Relaxed structures from a DFT study of Pt on Cd's site in CdTe (F-43m)

They can include metastable forms and reference structures, such as a clean host or a free molecule. Learned potentials proposed many of the starting structures, and made any amorphous part.

A periodic cell (Cd26PtTe27, charge -1, net moment 1 μB), relaxed in HSE06:
54
Lattice="9.7754 0 -9.7754 0 9.7754 -9.7754 9.7754 9.7754 0" pbc="T T T"
Cd 12.982 13.033 -19.483
Te 18.117 17.955 -18.077
Te 11.316 11.317 -18.011
Te 14.671 14.69 -17.935
Cd 16.429 19.508 -16.396
Cd 12.993 9.862 -16.333
Cd 9.851 13.038 -16.348
Cd 16.285 13.069 -16.289
Te 11.442 8.131 -14.682
Te 8.185 11.4 -14.7
Te 14.672 11.403 -14.677
Te 11.42 14.688 -14.676
Te 17.919 14.698 -14.675
Te 14.67 18.008 -14.672
Cd 6.505 6.57 -13.054
Cd 9.814 9.78 -13.059
Cd 6.509 12.985 -13.052
Cd 13.065 13.067 -13.057
Cd 16.352 9.857 -13.018
Cd 19.499 13.05 -13.01
Cd 9.789 16.308 -13.011
Cd 12.921 19.518 -12.948
Te 11.421 4.888 -11.422
Te 14.725 8.138 -11.423
Te 8.153 8.172 -11.409
Te 18.024 11.33 -11.354
Te 4.841 11.401 -11.398
Te 11.441 11.401 -11.42
Te 8.142 14.612 -11.432
Te 14.668 14.696 -11.411
Te 11.225 17.967 -11.269
Cd 16.36 13.036 -9.86
Pt 9.77 0.056 -9.791
Cd 9.792 6.532 -9.792
Cd 6.483 9.785 -9.77
Cd 13.092 9.777 -9.797
Cd 9.787 13.025 -9.784
Cd 6.598 16.315 -9.758
Cd 12.97 16.325 -9.806
Te 8.158 4.889 -8.163
Te 4.85 8.14 -8.15
Te 11.419 8.166 -8.163
Te 14.733 11.394 -8.175
Te 8.134 11.402 -8.148
Te 11.433 14.611 -8.14
Cd 9.793 16.31 -6.556
Cd 6.518 6.535 -6.545
Cd 13.065 6.563 -6.508
Cd 9.769 9.78 -6.51
Cd 13.075 12.986 -6.52
Te 4.905 4.866 -4.903
Te 8.138 8.133 -4.889
Te 11.39 11.407 -4.876
Cd 3.298 6.529 -3.258

A periodic cell (Cd26PtTe27, charge -2), relaxed in HSE06:
54
Lattice="9.7754 0 -9.7754 0 9.7754 -9.7754 9.7754 9.7754 0" pbc="T T T"
Cd 12.944 12.952 -19.485
Cd 16.323 16.335 -19.474
Te 11.248 11.254 -18.079
Te 17.996 17.999 -18.023
Te 14.636 14.627 -17.947
Cd 12.946 9.872 -16.38
Cd 9.841 12.951 -16.383
Cd 16.264 13.043 -16.276
Cd 13.03 16.264 -16.294
Cd 19.458 16.343 -16.347
Cd 16.333 19.478 -16.348
Te 11.39 8.141 -14.699
Te 8.123 11.401 -14.687
Te 14.647 11.362 -14.679
Te 11.374 14.628 -14.69
Te 17.926 14.639 -14.657
Te 14.655 17.896 -14.67
Cd 9.771 9.787 -13.067
Cd 13.048 13.044 -13.065
Cd 13.011 6.553 -13.03
Cd 16.347 9.87 -12.976
Cd 19.464 12.961 -12.964
Cd 9.85 16.335 -12.999
Cd 16.291 16.28 -13.035
Cd 12.978 19.478 -12.991
Te 11.403 4.862 -11.423
Te 8.148 8.143 -11.403
Te 14.677 8.139 -11.41
Te 4.865 11.401 -11.426
Te 11.4 11.401 -11.411
Te 14.668 14.638 -11.401
Te 8.135 14.679 -11.413
Te 18.039 11.262 -11.284
Te 11.303 17.998 -11.327
Cd 16.359 12.961 -9.859
Cd 12.981 16.343 -9.865
Cd 9.774 6.482 -9.776
Cd 6.486 9.787 -9.778
Cd 13.057 9.782 -9.779
Cd 9.771 13.069 -9.781
Pt 9.757 19.476 -9.793
Te 4.855 8.141 -8.16
Te 11.397 8.138 -8.152
Te 11.4 14.682 -8.15
Te 8.127 4.862 -8.147
Te 8.142 11.401 -8.149
Te 14.67 11.406 -8.139
Cd 6.522 6.554 -6.535
Cd 9.773 9.781 -6.491
Cd 13.023 13.048 -6.526
Te 4.88 4.903 -4.893
Te 8.14 8.14 -4.87
Te 11.41 11.406 -4.877
Cd 6.516 3.271 -3.259

A periodic cell (Cd26PtTe27, charge +4), relaxed in HSE06:
54
Lattice="9.7754 0 -9.7754 0 9.7754 -9.7754 9.7754 9.7754 0" pbc="T T T"
Te 11.143 11.211 -18.001
Te 18.086 18.086 -17.961
Te 14.648 14.638 -17.948
Te 14.653 11.41 -14.672
Te 11.422 14.638 -14.673
Te 17.89 14.644 -14.671
Te 14.657 17.883 -14.671
Te 11.388 8.145 -14.623
Te 8.134 11.392 -14.607
Cd 6.519 6.522 -13.019
Cd 9.765 9.777 -12.987
Cd 13.023 13.033 -13.011
Te 11.377 4.876 -11.401
Te 8.133 8.123 -11.402
Te 14.668 8.146 -11.407
Te 4.872 11.37 -11.388
Te 11.403 11.391 -11.405
Te 14.663 14.643 -11.392
Te 8.157 14.651 -11.4
Te 11.217 18.063 -11.412
Te 18.14 11.204 -11.335
Cd 3.236 6.54 -9.75
Cd 9.767 6.546 -9.777
Cd 6.543 9.772 -9.78
Cd 12.996 9.768 -9.78
Cd 9.769 13.01 -9.782
Pt 9.774 19.462 -9.799
Cd 6.536 3.243 -9.729
Te 8.15 4.879 -8.159
Te 11.406 8.121 -8.161
Te 4.858 8.157 -8.165
Te 8.137 11.392 -8.162
Te 14.66 11.369 -8.177
Te 11.378 14.657 -8.174
Cd 3.284 3.29 -6.555
Cd 9.774 9.777 -6.573
Cd 6.476 0.087 -6.451
Cd 9.678 3.286 -6.455
Cd 0.077 6.488 -6.459
Cd 6.472 6.508 -6.536
Cd 13.02 6.518 -6.537
Cd 3.25 9.734 -6.487
Cd 6.514 13.029 -6.545
Te 8.141 8.141 -4.954
Te 11.402 11.395 -4.959
Te 4.877 4.875 -4.896
Cd 3.287 0.087 -3.337
Cd 0.084 3.286 -3.333
Cd 3.272 6.503 -3.255
Cd 9.678 6.48 -3.342
Cd 6.498 9.72 -3.309
Cd 6.476 3.287 -3.237
Cd 3.219 3.237 -0.051
Cd 6.521 6.53 -0.041

A periodic cell (Cd26PtTe27, charge +3, net moment 1 μB), relaxed in HSE06:
54
Lattice="9.7754 0 -9.7754 0 9.7754 -9.7754 9.7754 9.7754 0" pbc="T T T"
Te 11.257 11.192 -18.03
Te 18.018 18.082 -18.008
Te 14.657 14.65 -17.938
Te 14.656 11.42 -14.668
Te 11.405 14.648 -14.662
Te 17.905 14.647 -14.679
Te 14.655 17.88 -14.671
Te 11.393 8.141 -14.626
Te 8.141 11.387 -14.619
Cd 6.524 6.514 -13.019
Cd 9.769 9.772 -12.983
Cd 13.018 13.029 -13.015
Te 11.377 4.859 -11.395
Te 8.134 8.123 -11.403
Te 14.647 8.142 -11.409
Te 4.889 11.377 -11.397
Te 11.401 11.397 -11.402
Te 8.152 14.664 -11.396
Te 14.654 14.651 -11.399
Te 11.272 18.082 -11.353
Te 18.044 11.18 -11.319
Cd 9.768 6.539 -9.778
Cd 6.542 9.768 -9.778
Cd 12.996 9.763 -9.788
Cd 9.765 13.01 -9.786
Pt 9.763 19.498 -9.788
Cd 6.514 3.245 -9.732
Cd 3.244 6.547 -9.745
Te 8.154 4.86 -8.166
Te 4.879 8.15 -8.161
Te 11.402 8.122 -8.159
Te 8.137 11.396 -8.164
Te 14.642 11.374 -8.17
Te 11.376 14.666 -8.178
Cd 9.767 9.768 -6.579
Cd 6.47 0.089 -6.46
Cd 3.268 3.297 -6.548
Cd 9.706 3.26 -6.482
Cd 0.058 6.523 -6.49
Cd 6.484 6.498 -6.537
Cd 13.015 6.51 -6.542
Cd 3.275 9.725 -6.472
Cd 6.518 13.024 -6.55
Te 4.876 4.871 -4.897
Te 8.133 8.138 -4.947
Te 11.392 11.387 -4.95
Cd 3.294 0.089 -3.328
Cd 0.062 3.261 -3.305
Cd 3.267 6.495 -3.255
Cd 9.698 6.519 -3.307
Cd 6.479 9.713 -3.319
Cd 6.491 3.295 -3.244
Cd 3.251 3.247 -0.046
Cd 6.511 6.538 -0.046

A periodic cell (Cd26PtTe27), relaxed in HSE06:
54
Lattice="9.7754 0 -9.7754 0 9.7754 -9.7754 9.7754 9.7754 0" pbc="T T T"
Te 18.229 17.896 -18.079
Te 11.281 11.35 -17.968
Te 14.675 14.719 -17.929
Cd 6.688 9.766 -16.41
Cd 12.982 9.856 -16.313
Cd 16.272 13.064 -16.294
Te 11.459 8.126 -14.656
Te 8.203 11.395 -14.691
Te 14.658 11.421 -14.667
Te 11.435 14.723 -14.654
Te 17.886 14.719 -14.679
Te 14.665 18.051 -14.665
Cd 6.485 12.955 -13.061
Cd 9.75 3.336 -13.045
Cd 6.488 6.6 -13.045
Cd 9.82 9.768 -13.049
Cd 16.355 9.857 -13.036
Cd 13.055 13.075 -13.034
Te 11.423 4.913 -11.419
Te 14.741 8.144 -11.427
Te 8.153 8.176 -11.408
Te 4.827 11.392 -11.373
Te 11.443 11.393 -11.421
Te 18.053 11.364 -11.392
Te 8.126 14.565 -11.433
Te 14.65 14.726 -11.396
Te 11.097 17.925 -11.256
Pt 9.755 0.051 -9.786
Cd 6.584 3.297 -9.831
Cd 9.793 6.549 -9.791
Cd 6.498 9.779 -9.768
Cd 13.086 9.764 -9.81
Cd 9.786 12.995 -9.786
Cd 6.611 16.304 -9.798
Cd 12.942 16.327 -9.75
Cd 12.978 3.29 -9.718
Te 8.163 4.914 -8.157
Te 11.42 8.175 -8.165
Te 14.748 11.376 -8.198
Te 4.838 8.159 -8.149
Te 8.122 11.405 -8.145
Te 11.439 14.564 -8.134
Cd 6.488 6.532 -6.55
Cd 9.827 3.321 -6.524
Cd 0.096 6.47 -6.498
Cd 13.067 6.598 -6.503
Cd 9.763 9.78 -6.531
Cd 13.097 12.953 -6.515
Te 4.908 4.847 -4.908
Te 8.115 8.145 -4.921
Te 11.369 11.407 -4.882
Cd 3.329 6.518 -3.258
Cd 9.682 6.489 -3.281
Cd 12.88 9.789 -3.147

A periodic cell (Cd26PtTe27, charge +3, net moment 1 μB), relaxed in DD-RSH-CAM:
54
Lattice="9.7754 0 -9.7754 0 9.7754 -9.7754 9.7754 9.7754 0" pbc="T T T"
Te 11.252 11.186 -18.044
Te 18.013 18.09 -18.009
Te 14.657 14.65 -17.942
Te 14.656 11.417 -14.668
Te 11.401 14.648 -14.662
Te 17.908 14.646 -14.678
Te 14.655 17.88 -14.67
Te 11.394 8.141 -14.627
Te 8.141 11.388 -14.619
Cd 6.523 6.513 -13.02
Cd 9.768 9.773 -12.984
Cd 13.019 13.031 -13.016
Te 11.377 4.858 -11.395
Te 8.133 8.122 -11.404
Te 14.648 8.141 -11.409
Te 4.889 11.378 -11.396
Te 11.402 11.397 -11.402
Te 8.152 14.666 -11.395
Te 14.655 14.651 -11.395
Te 11.276 18.095 -11.351
Te 18.053 11.175 -11.307
Cd 9.768 6.538 -9.779
Cd 6.54 9.769 -9.778
Cd 12.997 9.763 -9.788
Cd 9.765 13.012 -9.787
Pt 9.761 19.489 -9.787
Cd 6.518 3.239 -9.736
Cd 3.241 6.551 -9.749
Te 8.155 4.859 -8.166
Te 11.403 8.121 -8.158
Te 4.878 8.15 -8.162
Te 8.136 11.396 -8.163
Te 14.643 11.375 -8.171
Te 11.376 14.668 -8.179
Cd 9.768 9.769 -6.577
Cd 6.47 0.087 -6.46
Cd 3.268 3.295 -6.55
Cd 9.711 3.253 -6.488
Cd 0.054 6.527 -6.495
Cd 6.484 6.497 -6.538
Cd 13.016 6.509 -6.542
Cd 3.27 9.73 -6.477
Cd 6.517 13.026 -6.55
Te 4.876 4.871 -4.896
Te 8.132 8.138 -4.946
Te 11.393 11.388 -4.949
Cd 3.294 0.088 -3.328
Cd 0.058 3.254 -3.299
Cd 3.266 6.494 -3.253
Cd 9.702 6.525 -3.302
Cd 6.483 9.716 -3.314
Cd 6.492 3.293 -3.242
Cd 3.247 3.242 -0.042
Cd 6.513 6.541 -0.043

A periodic cell (Cd26PtTe27, charge +2), relaxed in DD-RSH-CAM:
54
Lattice="9.7754 0 -9.7754 0 9.7754 -9.7754 9.7754 9.7754 0" pbc="T T T"
Te 18.087 18.185 -18.085
Te 11.418 11.098 -17.893
Te 14.686 14.687 -17.943
Cd 9.817 6.614 -16.308
Cd 9.789 12.99 -16.264
Te 14.666 11.48 -14.658
Te 17.947 14.685 -14.679
Te 14.665 17.919 -14.663
Te 11.422 8.128 -14.601
Te 8.165 11.392 -14.616
Te 11.389 14.69 -14.637
Cd 6.528 6.516 -13.022
Cd 9.789 9.765 -12.98
Cd 13.014 13.066 -13.002
Te 11.369 4.78 -11.368
Te 8.155 8.114 -11.393
Te 14.6 8.12 -11.422
Te 17.905 11.068 -11.433
Te 4.929 11.389 -11.383
Te 11.395 11.42 -11.395
Te 8.165 14.71 -11.389
Te 14.651 14.684 -11.374
Te 11.233 18.185 -11.248
Pt 9.778 0.206 -9.773
Cd 9.774 6.498 -9.774
Cd 16.319 6.615 -9.811
Cd 6.567 9.764 -9.759
Cd 12.981 9.76 -9.791
Cd 3.273 12.981 -9.758
Cd 16.291 12.969 -9.781
Cd 9.772 13.052 -9.776
Cd 3.233 6.614 -9.735
Te 8.182 4.779 -8.18
Te 11.393 8.111 -8.155
Te 8.154 11.42 -8.155
Te 14.617 11.385 -8.169
Te 11.383 14.707 -8.165
Te 4.941 8.13 -8.129
Cd 6.54 6.424 -6.554
Cd 9.76 9.761 -6.567
Cd 6.496 0.113 -6.491
Cd 3.244 3.31 -6.536
Cd 13.027 6.515 -6.526
Cd 6.544 13.065 -6.538
Cd 3.378 9.693 -6.39
Te 8.125 8.117 -4.958
Te 4.886 4.859 -4.888
Te 11.385 11.388 -4.937
Cd 6.392 9.669 -3.388
Cd 3.283 0.111 -3.284
Cd 9.772 12.977 -3.27
Cd 6.534 3.311 -3.236
Cd 3.226 6.425 -3.228
Cd 9.74 6.616 -3.242

A periodic cell (Cd26PtTe27, charge +1, net moment 1 μB), relaxed in DD-RSH-CAM:
54
Lattice="9.7754 0 -9.7754 0 9.7754 -9.7754 9.7754 9.7754 0" pbc="T T T"
Cd 13.037 13.006 -19.51
Te 18.112 18.066 -18.105
Te 11.398 11.23 -17.909
Te 14.685 14.696 -17.933
Cd 9.81 6.583 -16.31
Cd 9.813 13.016 -16.274
Cd 16.305 13.061 -16.302
Te 14.664 11.452 -14.66
Te 17.933 14.693 -14.68
Te 14.665 17.962 -14.662
Te 11.426 8.129 -14.624
Te 8.175 11.389 -14.638
Te 11.403 14.697 -14.639
Cd 6.517 6.534 -13.03
Cd 9.794 9.761 -12.995
Cd 6.522 13.045 -13.022
Cd 13.029 13.061 -13.014
Te 11.389 4.805 -11.39
Te 8.159 8.119 -11.389
Te 14.627 8.125 -11.427
Te 17.932 11.201 -11.412
Te 4.904 11.385 -11.374
Te 11.4 11.418 -11.398
Te 8.147 14.674 -11.405
Te 14.648 14.693 -11.382
Te 11.203 18.067 -11.233
Pt 9.783 0.163 -9.77
Cd 9.775 6.474 -9.775
Cd 16.322 6.586 -9.805
Cd 6.551 9.76 -9.755
Cd 12.998 9.756 -9.795
Cd 16.301 12.993 -9.806
Cd 9.773 13.056 -9.776
Cd 3.227 6.591 -9.742
Te 8.162 4.805 -8.16
Te 11.389 8.116 -8.161
Te 8.149 11.418 -8.151
Te 14.643 11.381 -8.177
Te 4.917 8.132 -8.124
Te 11.4 14.672 -8.149
Cd 9.755 9.757 -6.553
Cd 6.556 0.072 -6.548
Cd 6.528 6.452 -6.537
Cd 13.038 6.537 -6.517
Cd 13.029 13.044 -6.527
Cd 3.316 9.749 -6.449
Te 4.885 4.849 -4.889
Te 8.121 8.123 -4.931
Te 11.376 11.384 -4.915
Cd 6.455 9.735 -3.326
Cd 9.746 13.002 -3.264
Cd 3.224 0.072 -3.226
Cd 3.242 6.452 -3.24
Cd 9.743 6.579 -3.244

A periodic cell (Cd26PtTe27, net moment 2 μB), relaxed in DD-RSH-CAM:
54
Lattice="9.7754 0 -9.7754 0 9.7754 -9.7754 9.7754 9.7754 0" pbc="T T T"
Cd 13.022 12.986 -19.501
Te 18.058 18.086 -18.063
Te 11.406 11.249 -17.911
Te 14.674 14.686 -17.939
Cd 9.764 6.599 -16.336
Cd 9.824 12.99 -16.296
Cd 16.302 13.076 -16.297
Te 14.665 11.447 -14.66
Te 11.393 14.686 -14.651
Te 17.942 14.683 -14.67
Te 14.666 17.939 -14.662
Te 11.419 8.118 -14.639
Te 8.157 11.395 -14.649
Cd 6.515 6.522 -13.033
Cd 9.788 9.77 -13.022
Cd 6.528 13.045 -13.017
Cd 19.51 12.978 -13.016
Cd 13.03 13.075 -13.02
Te 11.383 4.81 -11.384
Te 8.149 8.133 -11.397
Te 14.642 8.112 -11.423
Te 17.923 11.225 -11.407
Te 4.894 11.393 -11.394
Te 11.408 11.406 -11.405
Te 8.153 14.679 -11.401
Te 14.655 14.682 -11.377
Te 11.259 18.084 -11.275
Pt 9.784 0.194 -9.769
Cd 9.777 6.5 -9.774
Cd 3.205 6.597 -9.785
Cd 16.344 6.593 -9.763
Cd 6.518 9.769 -9.759
Cd 13.033 9.765 -9.789
Cd 9.774 13.04 -9.776
Cd 16.315 12.975 -9.815
Te 8.168 4.81 -8.167
Te 11.4 8.132 -8.152
Te 14.651 11.392 -8.157
Te 11.392 14.679 -8.154
Te 4.903 8.116 -8.129
Te 8.14 11.407 -8.146
Cd 6.553 0.022 -6.547
Cd 6.536 6.455 -6.543
Cd 13.041 6.528 -6.512
Cd 3.309 9.757 -6.459
Cd 9.76 9.768 -6.526
Cd 13.021 13.05 -6.531
Te 4.886 4.857 -4.888
Te 8.126 8.112 -4.917
Te 11.393 11.393 -4.904
Cd 6.466 9.747 -3.313
Cd 3.225 0.02 -3.229
Cd 3.236 6.456 -3.236
Cd 9.788 6.594 -3.218

A periodic cell (Cd26PtTe27, charge -1, net moment 1 μB), relaxed in DD-RSH-CAM:
54
Lattice="9.7754 0 -9.7754 0 9.7754 -9.7754 9.7754 9.7754 0" pbc="T T T"
Cd 12.989 13.031 -19.489
Te 18.11 17.952 -18.072
Te 11.33 11.335 -17.999
Te 14.673 14.694 -17.937
Cd 16.426 19.502 -16.398
Cd 12.997 9.852 -16.333
Cd 9.846 13.038 -16.341
Cd 16.287 13.068 -16.292
Te 11.436 8.135 -14.678
Te 8.18 11.397 -14.701
Te 14.672 11.404 -14.676
Te 11.42 14.692 -14.673
Te 17.92 14.701 -14.677
Te 14.67 18.008 -14.673
Cd 6.502 6.57 -13.057
Cd 9.807 9.782 -13.059
Cd 6.509 12.982 -13.052
Cd 13.062 13.067 -13.053
Cd 16.349 9.848 -13.018
Cd 19.505 13.05 -13.016
Cd 9.787 16.31 -13.009
Cd 12.924 19.511 -12.945
Te 11.417 4.891 -11.416
Te 14.717 8.139 -11.419
Te 8.152 8.169 -11.412
Te 18.012 11.347 -11.369
Te 4.844 11.397 -11.401
Te 11.439 11.4 -11.421
Te 8.141 14.611 -11.431
Te 14.667 14.699 -11.41
Te 11.231 17.967 -11.273
Cd 16.356 13.034 -9.856
Pt 9.769 0.057 -9.789
Cd 9.79 6.534 -9.79
Cd 6.488 9.784 -9.775
Cd 13.088 9.779 -9.793
Cd 9.788 13.025 -9.784
Cd 6.596 16.317 -9.762
Cd 12.972 16.327 -9.804
Te 8.16 4.89 -8.164
Te 4.859 8.141 -8.153
Te 11.421 8.164 -8.16
Te 14.732 11.392 -8.174
Te 8.135 11.401 -8.149
Te 11.434 14.611 -8.14
Cd 9.794 16.31 -6.557
Cd 6.519 6.531 -6.545
Cd 13.069 6.564 -6.507
Cd 9.774 9.781 -6.512
Cd 13.074 12.982 -6.52
Te 4.906 4.866 -4.903
Te 8.143 8.135 -4.894
Te 11.395 11.402 -4.876
Cd 3.293 6.527 -3.258

A periodic cell (Cd26PtTe27, charge -2), relaxed in DD-RSH-CAM:
54
Lattice="9.7754 0 -9.7754 0 9.7754 -9.7754 9.7754 9.7754 0" pbc="T T T"
Cd 12.941 12.949 -19.484
Cd 16.326 16.337 -19.472
Te 11.245 11.251 -18.082
Te 14.636 14.627 -17.951
Te 17.997 18.001 -18.024
Cd 12.943 9.873 -16.384
Cd 9.842 12.948 -16.386
Cd 16.264 13.043 -16.276
Cd 13.03 16.264 -16.294
Cd 19.456 16.345 -16.35
Cd 16.334 19.476 -16.35
Te 11.391 8.141 -14.7
Te 8.122 11.403 -14.688
Te 14.647 11.358 -14.679
Te 11.371 14.628 -14.69
Te 17.929 14.639 -14.657
Te 14.655 17.899 -14.67
Cd 9.771 9.787 -13.069
Cd 13.048 13.044 -13.065
Cd 13.011 6.553 -13.031
Cd 16.35 9.872 -12.973
Cd 19.463 12.958 -12.961
Cd 9.852 16.337 -12.996
Cd 16.291 16.28 -13.035
Cd 12.976 19.476 -12.989
Te 11.404 4.861 -11.424
Te 8.149 8.144 -11.402
Te 14.679 8.138 -11.411
Te 4.864 11.403 -11.427
Te 11.4 11.402 -11.41
Te 14.668 14.638 -11.398
Te 8.134 14.681 -11.414
Te 18.042 11.26 -11.281
Te 11.303 18 -11.326
Cd 16.361 12.958 -9.86
Cd 12.979 16.345 -9.867
Cd 9.774 6.48 -9.776
Cd 6.485 9.787 -9.778
Cd 13.059 9.782 -9.779
Cd 9.771 13.07 -9.781
Pt 9.757 19.476 -9.794
Te 4.853 8.14 -8.158
Te 11.397 8.139 -8.153
Te 8.125 4.862 -8.145
Te 8.143 11.401 -8.149
Te 14.671 11.408 -8.138
Te 11.401 14.683 -8.149
Cd 6.521 6.553 -6.535
Cd 9.773 9.781 -6.489
Cd 13.023 13.049 -6.525
Te 4.88 4.905 -4.893
Te 8.139 8.14 -4.868
Te 11.412 11.408 -4.876
Cd 6.516 3.271 -3.259

A periodic cell (Cd26PtTe27, charge +4), relaxed in DD-RSH-CAM:
54
Lattice="9.7754 0 -9.7754 0 9.7754 -9.7754 9.7754 9.7754 0" pbc="T T T"
Te 11.117 11.194 -17.979
Te 14.65 14.636 -17.959
Te 18.113 18.115 -17.938
Te 14.655 11.413 -14.671
Te 11.431 14.633 -14.671
Te 17.885 14.64 -14.675
Te 14.659 17.868 -14.674
Te 11.392 8.139 -14.6
Te 8.121 11.4 -14.58
Cd 6.519 6.514 -13.012
Cd 9.762 9.779 -12.976
Cd 13.029 13.031 -13.004
Te 11.375 4.872 -11.394
Te 8.127 8.119 -11.398
Te 14.682 8.15 -11.396
Te 4.862 11.366 -11.379
Te 11.406 11.392 -11.401
Te 14.664 14.639 -11.383
Te 8.159 14.662 -11.387
Te 11.198 18.077 -11.441
Te 18.166 11.182 -11.347
Cd 3.225 6.547 -9.77
Cd 9.766 6.545 -9.777
Cd 6.539 9.773 -9.779
Cd 12.998 9.767 -9.783
Cd 9.768 13.012 -9.783
Pt 9.789 19.459 -9.798
Cd 6.544 3.233 -9.739
Te 8.149 4.874 -8.166
Te 11.409 8.116 -8.164
Te 4.843 8.16 -8.176
Te 8.133 11.396 -8.165
Te 14.665 11.366 -8.185
Te 11.373 14.666 -8.185
Cd 3.288 3.3 -6.576
Cd 6.462 6.51 -6.553
Cd 9.774 9.78 -6.585
Cd 6.508 13.031 -6.555
Cd 13.022 6.511 -6.549
Cd 3.257 9.724 -6.47
Cd 6.467 0.093 -6.438
Cd 9.661 3.298 -6.433
Cd 0.086 6.481 -6.447
Te 8.136 8.138 -4.974
Te 11.41 11.401 -4.981
Te 4.876 4.877 -4.896
Cd 3.297 0.089 -3.354
Cd 9.667 6.467 -3.36
Cd 0.093 3.292 -3.347
Cd 6.494 9.714 -3.318
Cd 6.465 3.298 -3.212
Cd 3.282 6.502 -3.237
Cd 3.211 3.232 -0.043
Cd 6.534 6.544 -0.024

A periodic cell (Cd26PtTe27), relaxed in DD-RSH-CAM:
54
Lattice="9.7754 0 -9.7754 0 9.7754 -9.7754 9.7754 9.7754 0" pbc="T T T"
Te 18.258 17.899 -18.066
Te 11.252 11.365 -17.963
Te 14.681 14.727 -17.938
Cd 6.696 9.758 -16.413
Cd 12.969 9.864 -16.32
Cd 16.272 13.065 -16.301
Te 8.197 11.396 -14.691
Te 14.661 11.42 -14.668
Te 17.88 14.731 -14.688
Te 14.665 18.06 -14.665
Te 11.464 8.133 -14.648
Te 11.444 14.734 -14.646
Cd 9.757 3.347 -13.063
Cd 6.471 12.938 -13.059
Cd 6.48 6.602 -13.048
Cd 9.812 9.771 -13.045
Cd 16.367 9.863 -13.028
Cd 13.06 13.073 -13.031
Te 11.424 4.912 -11.414
Te 8.147 8.173 -11.408
Te 14.754 8.155 -11.419
Te 4.806 11.383 -11.366
Te 11.444 11.395 -11.421
Te 18.084 11.378 -11.399
Te 8.115 14.554 -11.437
Te 14.647 14.732 -11.39
Te 11.067 17.925 -11.266
Cd 6.596 3.286 -9.846
Cd 9.791 6.55 -9.789
Cd 6.492 9.778 -9.77
Cd 13.087 9.768 -9.805
Pt 19.527 9.794 -9.787
Cd 9.785 12.995 -9.785
Cd 6.626 16.314 -9.799
Cd 12.93 16.334 -9.752
Cd 12.97 3.28 -9.708
Te 8.16 4.912 -8.16
Te 4.822 8.167 -8.153
Te 11.424 8.174 -8.163
Te 14.767 11.37 -8.205
Te 8.121 11.403 -8.145
Te 11.452 14.552 -8.131
Cd 6.48 6.529 -6.558
Cd 9.823 3.332 -6.51
Cd 0.119 6.461 -6.488
Cd 13.078 6.601 -6.504
Cd 9.768 9.781 -6.53
Cd 13.111 12.937 -6.516
Te 4.905 4.849 -4.906
Te 8.108 8.147 -4.927
Te 11.376 11.406 -4.882
Cd 9.664 6.477 -3.293
Cd 3.332 6.521 -3.246
Cd 12.871 9.776 -3.144

A periodic cell (Cd26PtTe27, charge +1, net moment 3 μB), relaxed in DD-RSH-CAM:
54
Lattice="9.7754 0 -9.7754 0 9.7754 -9.7754 9.7754 9.7754 0" pbc="T T T"
Te 11.279 11.274 -18.049
Te 18.002 18.031 -18.001
Te 14.659 14.662 -17.93
Cd 9.797 6.547 -16.289
Cd 9.762 13.017 -16.292
Cd 16.296 13.047 -16.294
Te 11.41 8.15 -14.651
Te 14.662 11.41 -14.663
Te 11.399 14.662 -14.666
Te 17.929 14.661 -14.659
Te 14.664 17.929 -14.662
Te 8.161 11.395 -14.636
Cd 6.523 6.531 -13.026
Cd 9.787 9.771 -13.002
Cd 13.033 13.048 -13.029
Cd 6.53 13.056 -13.019
Te 11.404 4.865 -11.406
Te 8.154 8.128 -11.395
Te 14.651 8.148 -11.411
Te 4.913 11.394 -11.388
Te 11.404 11.416 -11.403
Te 8.158 14.681 -11.394
Te 14.668 14.661 -11.394
Te 18.041 11.28 -11.282
Te 11.327 18.031 -11.321
Cd 6.521 3.241 -9.751
Cd 3.26 6.546 -9.751
Cd 9.776 6.496 -9.774
Cd 16.294 6.548 -9.793
Cd 6.546 9.769 -9.762
Cd 13.004 9.768 -9.786
Cd 9.775 13.042 -9.774
Pt 9.772 19.502 -9.778
Te 11.395 8.126 -8.155
Te 14.636 11.39 -8.162
Te 11.392 14.678 -8.156
Te 8.146 4.865 -8.143
Te 4.899 8.149 -8.138
Te 8.146 11.415 -8.146
Cd 6.512 0.069 -6.507
Cd 6.512 6.501 -6.508
Cd 13.031 6.532 -6.521
Cd 3.25 9.773 -6.523
Cd 9.764 9.768 -6.546
Cd 13.022 13.052 -6.529
Te 4.885 4.862 -4.888
Te 8.14 8.148 -4.897
Te 11.389 11.391 -4.915
Cd 3.267 0.069 -3.264
Cd 0.02 3.241 -3.256
Cd 3.265 6.502 -3.264
Cd 9.761 6.549 -3.257
Cd 6.524 9.771 -3.251
Cd 3.256 3.242 -0.017

A periodic cell (Cd26PtTe27, charge +1, net moment 3 μB), relaxed in HSE06:
54
Lattice="9.7754 0 -9.7754 0 9.7754 -9.7754 9.7754 9.7754 0" pbc="T T T"
Te 11.279 11.274 -18.049
Te 18.002 18.031 -18.001
Te 14.659 14.662 -17.93
Cd 9.797 6.547 -16.289
Cd 9.762 13.017 -16.292
Cd 16.296 13.047 -16.294
Te 11.41 8.15 -14.651
Te 14.662 11.41 -14.663
Te 11.399 14.662 -14.666
Te 17.929 14.661 -14.659
Te 14.664 17.929 -14.662
Te 8.161 11.395 -14.636
Cd 6.523 6.531 -13.026
Cd 9.787 9.771 -13.002
Cd 13.033 13.048 -13.029
Cd 6.53 13.056 -13.019
Te 11.404 4.865 -11.406
Te 8.154 8.128 -11.395
Te 14.651 8.148 -11.411
Te 4.913 11.394 -11.388
Te 11.404 11.416 -11.403
Te 8.158 14.681 -11.394
Te 14.668 14.661 -11.394
Te 18.041 11.28 -11.282
Te 11.327 18.031 -11.321
Cd 6.521 3.241 -9.751
Cd 3.26 6.546 -9.751
Cd 9.776 6.496 -9.774
Cd 16.294 6.548 -9.793
Cd 6.546 9.769 -9.762
Cd 13.004 9.768 -9.786
Cd 9.775 13.042 -9.774
Pt 9.772 19.502 -9.778
Te 11.395 8.126 -8.155
Te 14.636 11.39 -8.162
Te 11.392 14.678 -8.156
Te 8.146 4.865 -8.143
Te 4.899 8.149 -8.138
Te 8.146 11.415 -8.146
Cd 6.512 0.069 -6.507
Cd 6.512 6.501 -6.508
Cd 13.031 6.532 -6.521
Cd 3.25 9.773 -6.523
Cd 9.764 9.768 -6.546
Cd 13.022 13.052 -6.529
Te 4.885 4.862 -4.888
Te 8.14 8.148 -4.897
Te 11.389 11.391 -4.915
Cd 3.267 0.069 -3.264
Cd 0.02 3.241 -3.256
Cd 3.265 6.502 -3.264
Cd 9.761 6.549 -3.257
Cd 6.524 9.771 -3.251
Cd 3.256 3.242 -0.017
